Orthorhombic Au3InSn3Bi from first principles

The starting structure is that of Au3In (Pmmn), with 1/2 of the In replaced by Bi and 1/2 of the Au replaced by Sn in one ordered arrangement.

Method
The geometry is from PBEsol (VASP, 500 eV cutoff) under symmetry constraints. Values from r2SCAN (VASP) follow a separate relaxation.

Computing times, on virtual CPUs of a shared Intel Xeon server
Method | k-points | One run
PBEsol (VASP) | 6×5×9 | not given
rMGGAC (VASP) | 6×5×9 | not given
r2SCAN (VASP) | 6×5×9 | not given
r2SCAN (GPAW) | 6×5×9 | 3.7 min on 8 CPUs
One run is the wall time to compute the 8-atom cell from scratch, at fixed geometry with those k-points, plus any analysis of its bands, orbitals and charges, which differs between methods.

A machine-learned potential finds that this structure, once disturbed, distorts and gains at least 25 meV per atom. The density of states is a broadened average over interpolated bands, and can be 20% or more from the value at the Fermi level itself.

Structure
The crystal is orthorhombic (Pmmm). Its primitive cell in fractional coordinates:
a, b, c = 5.858, 8.138, 4.088 Å; α, β, γ = 90°, 90°, 90°
In 0.5 0.5 0.5
Sn 0.5 0 0.5
Sn 0 0.721 0
Sn 0 0.279 0
Au 0 0.5 0.5
Au 0.5 0.7492 0
Au 0.5 0.2508 0
Bi 0 0 0.5

Properties
Property | Method and value
Formation energy (eV/atom) | PBEsol gives −0.067, r2SCAN gives −0.038
Volume per atom (Å³) | PBEsol gives 24.36, r2SCAN gives 25.06
Density of states at E_F (states/eV per atom) | PBEsol gives 0.43, r2SCAN gives 0.42

It has no band gap in PBEsol. The machine-learned potential PET-MAD-S 1.6 has no result, as it relaxes the parent to another structure.